Computed properties of Ga5Al3P3As5 (P3m1)

The starting structure is that of GaAs (P6_3mc), with 3/8 of the As replaced by P and 3/8 of the Ga replaced by Al in one ordered arrangement.

Method
The geometry is from LDA (VASP, 520 eV cutoff) under symmetry constraints. Single-point runs followed with r2SCAN (GPAW). Values from the machine-learned potential PET-OMAD-S follow a separate relaxation.

Computing times, on virtual CPUs of a shared server
Method | k-points | One run
LDA (VASP) | 9×9×1 | not given
r2SCAN (GPAW) | 9×9×1 | 4.7 min on 4 CPUs
PET-OMAD-S | n/a | under 1 s on 1 CPU
One run is the wall time to compute the 16-atom cell from scratch, at fixed geometry with those k-points, plus any analysis of its bands, orbitals and charges, which differs between methods.

The formation energy's elemental references include orthorhombic P.

Structure
The crystal is trigonal (P3m1). Its primitive cell in fractional coordinates:
a, b, c = 3.91, 3.91, 25.771 Å; α, β, γ = 90°, 90°, 120°
Al 0.3333 0.6667 0.2496
Al 0.6667 0.3333 0.6252
Al 0.3333 0.6667 0.001
P 0.3333 0.6667 0.0929
P 0.3333 0.6667 0.5961
P 0.6667 0.3333 0.7172
Ga 0.6667 0.3333 0.122
Ga 0.3333 0.6667 0.5049
Ga 0.6667 0.3333 0.3776
Ga 0.3333 0.6667 0.7463
Ga 0.6667 0.3333 0.8735
As 0.6667 0.3333 0.2165
As 0.3333 0.6667 0.3446
As 0.6667 0.3333 0.472
As 0.3333 0.6667 0.8409
As 0.6667 0.3333 0.9678

Properties
Property | Method and value
Band gap (eV) | LDA gives 0.89, r2SCAN gives 1.36
Formation energy (eV/atom) | LDA gives −0.399, PET-OMAD-S gives −0.384
Volume per atom (Å³) | LDA gives 21.32, PET-OMAD-S gives 21.81
Bulk modulus (GPa) | PET-OMAD-S gives 69

In LDA the gap is direct; the valence edge is mainly As p; the conduction edge is mainly Ga s and P s.

Stability
At 0 K, PET-OMAD-S finds no imaginary vibration in a supercell of 64 atoms.